Relaxed structures: MgZnSe2

One point defect at a time was put into MgZnSe2: Zn vacancy; Mg-on-Zn antisite; H interstitial. The perfect cell has 28 atoms. Its lattice was held, and the atoms relaxed.

A neutral Zn vacancy in MgZnSe2 (R-3m), 28-atom cell, spin-polarized, relaxed in r2SCAN (VASP):
{"group": "R-3", "cell": {"a": 10.101, "c": 18.68}, "sites": [["Mg", "3b", 0, 0, 0.5], ["Mg", "18f", 0.0469, 0.2341, 0.1644], ["Se", "6c", 0, 0, 0.2538], ["Se", "18f", 0.0456, 0.2358, 0.4134], ["Se", "18f", 0.0482, 0.2481, 0.9165], ["Zn", "18f", 0.0532, 0.2471, 0.667]]}

A neutral Zn vacancy in MgZnSe2 (R-3m), 28-atom cell, spin-polarized, relaxed in PBE (VASP):
{"group": "R-3", "cell": {"a": 10.189, "c": 18.846}, "sites": [["Mg", "3b", 0, 0, 0.5], ["Mg", "18f", 0.047, 0.2342, 0.1645], ["Se", "6c", 0, 0, 0.254], ["Se", "18f", 0.0451, 0.2354, 0.4132], ["Se", "18f", 0.0478, 0.2491, 0.916], ["Zn", "18f", 0.0534, 0.2465, 0.667]]}

A neutral Mg-on-Zn antisite in MgZnSe2 (R-3m), 28-atom cell, relaxed in r2SCAN (VASP):
{"group": "R-3", "cell": {"a": 10.101, "c": 18.68}, "sites": [["Mg", "3a", 0, 0, 0], ["Mg", "3b", 0, 0, 0.5], ["Mg", "18f", 0.0481, 0.2383, 0.1667], ["Se", "6c", 0, 0, 0.2526], ["Se", "18f", 0.0465, 0.2374, 0.4137], ["Se", "18f", 0.0477, 0.2411, 0.9181], ["Zn", "18f", 0.046, 0.2364, 0.6666]]}

A neutral Mg-on-Zn antisite in MgZnSe2 (R-3m), 28-atom cell, relaxed in PBE (VASP):
{"group": "R-3", "cell": {"a": 10.189, "c": 18.846}, "sites": [["Mg", "3a", 0, 0, 0], ["Mg", "3b", 0, 0, 0.5], ["Mg", "18f", 0.0481, 0.2383, 0.1667], ["Se", "6c", 0, 0, 0.2526], ["Se", "18f", 0.0464, 0.2374, 0.4137], ["Se", "18f", 0.0475, 0.241, 0.918], ["Zn", "18f", 0.0467, 0.237, 0.6666]]}

A neutral H interstitial in MgZnSe2 (R-3m), 28-atom cell, relaxed in r2SCAN (VASP):
29
Lattice="-6.2267 1.9089 -5.5104 -6.2267 3.8177 4.4083 6.2267 5.7266 -1.1021" pbc="T T T"
Mg -6.23 1.944 -5.478
Se -1.648 5.747 -5.548
Zn -3.124 3.838 -4.431
Zn -2.954 7.708 -4.054
Mg -0.031 5.704 -3.454
Se -4.643 1.958 -3.304
Se -4.607 5.774 -3.338
Se -4.599 9.563 -3.246
Se -1.604 3.816 -2.213
Mg -6.212 3.852 -2.174
Mg -6.234 7.625 -2.208
Se -1.46 7.584 -2.089
Zn -3.12 2.022 -1.11
Se -7.823 5.725 -1.086
Zn -3.107 5.702 -1.128
Se 1.403 5.84 -1.147
Zn -3.114 9.633 -1.018
H 2.654 5.158 -0.683
Mg -0.026 3.754 -0.005
Se -4.624 3.864 0.028
Se -4.617 7.654 -0.028
Mg 0.019 7.749 0.173
Se -1.643 1.88 1.137
Mg -6.241 5.744 1.104
Se -1.545 5.668 1.095
Se -1.655 9.551 1.17
Zn -3.026 7.426 1.99
Zn -3.105 3.815 2.231
Se -4.631 5.771 3.288

A neutral H interstitial in MgZnSe2 (R-3m), 28-atom cell, relaxed in PBE (VASP):
29
Lattice="-6.2819 1.9255 -5.5585 -6.2819 3.8511 4.4468 6.2819 5.7766 -1.1117" pbc="T T T"
Se -1.671 5.8 -5.6
Mg -6.283 1.96 -5.523
Zn -3.159 3.873 -4.466
Zn -2.979 7.77 -4.084
Mg -0.034 5.753 -3.493
Se -4.649 5.827 -3.37
Se -4.684 1.979 -3.333
Se -4.631 9.647 -3.268
Se -1.62 3.847 -2.233
Mg -6.271 3.887 -2.191
Mg -6.293 7.696 -2.23
Se -1.462 7.642 -2.1
Se 1.405 5.897 -1.161
Zn -3.154 2.043 -1.118
Se -7.892 5.774 -1.094
Zn -3.135 5.755 -1.142
Zn -3.136 9.718 -1.015
H 2.672 5.203 -0.7
Mg -0.022 3.783 -0.014
Se -4.664 3.902 0.029
Se -4.658 7.724 -0.033
Mg 0.026 7.822 0.19
Se -1.658 1.893 1.146
Se -1.554 5.714 1.102
Mg -6.297 5.794 1.114
Se -1.673 9.633 1.186
Zn -3.056 7.484 2.002
Zn -3.12 3.847 2.246
Se -4.671 5.821 3.313
